Relaxed structures: Ga4N3F3

In Ga4N3F3, every N atom was replaced by P or As. Each began in the structure of Ga4N3F3, and the atoms and the lattice relaxed within its symmetry.

Ga4N3F3 (Cm), relaxed in r2SCAN (VASP):
{"group": "Cm", "cell": {"a": 12.457, "b": 3.192, "c": 5.692, "beta": 99.88}, "sites": [["F", "2a", 0.1149, 0, 0.7011], ["F", "2a", 0.2663, 0.5, 0.6635], ["F", "2a", 0.2842, 0, 0.9971], ["Ga", "2a", 0.1841, 0.5, 0.909], ["Ga", "2a", 0.254, 0, 0.3456], ["Ga", "2a", 0.4371, 0.5, 0.6778], ["Ga", "2a", 0.4949, 0, 0.1849], ["N", "2a", 0.1688, 0.5, 0.2359], ["N", "2a", 0.4138, 0, 0.4733], ["N", "2a", 0.473, 0.5, 0.0087]]}

Ga4N3F3 (Cm), relaxed in PBEsol (VASP):
{"group": "Cm", "cell": {"a": 12.393, "b": 3.189, "c": 5.68, "beta": 99.52}, "sites": [["F", "2a", 0.115, 0, 0.6934], ["F", "2a", 0.2665, 0.5, 0.6659], ["F", "2a", 0.2846, 0, 0.9991], ["Ga", "2a", 0.1813, 0.5, 0.9105], ["Ga", "2a", 0.2529, 0, 0.3481], ["Ga", "2a", 0.4377, 0.5, 0.6762], ["Ga", "2a", 0.4949, 0, 0.1853], ["N", "2a", 0.1681, 0.5, 0.2396], ["N", "2a", 0.4135, 0, 0.4722], ["N", "2a", 0.4765, 0.5, 0.0066]]}

Ga4N3F3 (Cm), relaxed in WC (SIESTA):
{"group": "Cm", "cell": {"a": 12.333, "b": 3.203, "c": 5.705, "beta": 98.82}, "sites": [["F", "2a", 0.1171, 0, 0.6814], ["F", "2a", 0.2682, 0.5, 0.6685], ["F", "2a", 0.2841, 0, 0.0009], ["Ga", "2a", 0.1781, 0.5, 0.914], ["Ga", "2a", 0.2497, 0, 0.3568], ["Ga", "2a", 0.4387, 0.5, 0.6727], ["Ga", "2a", 0.4935, 0, 0.1855], ["N", "2a", 0.1663, 0.5, 0.2456], ["N", "2a", 0.4127, 0, 0.4699], ["N", "2a", 0.4826, 0.5, 0.0017]]}

Ga4P3F3 (Cm), relaxed in PBEsol (VASP):
{"group": "Cm", "cell": {"a": 12.94, "b": 3.938, "c": 6.661, "beta": 91.75}, "sites": [["F", "2a", 0.1078, 0, 0.6128], ["F", "2a", 0.2487, 0.5, 0.693], ["F", "2a", 0.2581, 0, 0.949], ["Ga", "2a", 0.2215, 0, 0.4276], ["Ga", "2a", 0.2712, 0.5, 0.9699], ["Ga", "2a", 0.4591, 0.5, 0.6457], ["Ga", "2a", 0.4956, 0, 0.1707], ["P", "2a", 0.1724, 0.5, 0.2545], ["P", "2a", 0.4055, 0, 0.4784], ["P", "2a", 0.451, 0.5, 0.9955]]}

Ga4P3F3 (Cm), relaxed in WC (SIESTA):
{"group": "Cm", "cell": {"a": 13.002, "b": 3.949, "c": 6.694, "beta": 91.74}, "sites": [["F", "2a", 0.1086, 0, 0.6213], ["F", "2a", 0.2537, 0, 0.9432], ["F", "2a", 0.2544, 0.5, 0.6872], ["Ga", "2a", 0.2214, 0, 0.4327], ["Ga", "2a", 0.2709, 0.5, 0.9698], ["Ga", "2a", 0.4574, 0.5, 0.6452], ["Ga", "2a", 0.4959, 0, 0.1698], ["P", "2a", 0.1725, 0.5, 0.2561], ["P", "2a", 0.4057, 0, 0.4765], ["P", "2a", 0.4506, 0.5, 0.9951]]}

Ga4As3F3 (Cm), relaxed in PBEsol (VASP):
{"group": "Cm", "cell": {"a": 13.366, "b": 4.047, "c": 6.879, "beta": 91.32}, "sites": [["As", "2a", 0.0492, 0, 0.0052], ["As", "2a", 0.0952, 0.5, 0.5175], ["As", "2a", 0.3276, 0, 0.7475], ["F", "2a", 0.2384, 0.5, 0.0505], ["F", "2a", 0.257, 0, 0.303], ["F", "2a", 0.3913, 0.5, 0.3895], ["Ga", "2a", 0.0056, 0.5, 0.8274], ["Ga", "2a", 0.0348, 0, 0.3543], ["Ga", "2a", 0.2298, 0, 0.0393], ["Ga", "2a", 0.2802, 0.5, 0.5689]]}

Ga4As3F3 (Cm), relaxed in WC (SIESTA):
{"group": "Cm", "cell": {"a": 13.457, "b": 4.054, "c": 6.893, "beta": 91.52}, "sites": [["As", "2a", 0.1726, 0.5, 0.2535], ["As", "2a", 0.4054, 0, 0.4813], ["As", "2a", 0.4495, 0.5, 0.9949], ["F", "2a", 0.1102, 0, 0.6217], ["F", "2a", 0.2463, 0.5, 0.6889], ["F", "2a", 0.2575, 0, 0.9426], ["Ga", "2a", 0.2199, 0, 0.4377], ["Ga", "2a", 0.2693, 0.5, 0.9583], ["Ga", "2a", 0.4653, 0.5, 0.6458], ["Ga", "2a", 0.495, 0, 0.1723]]}
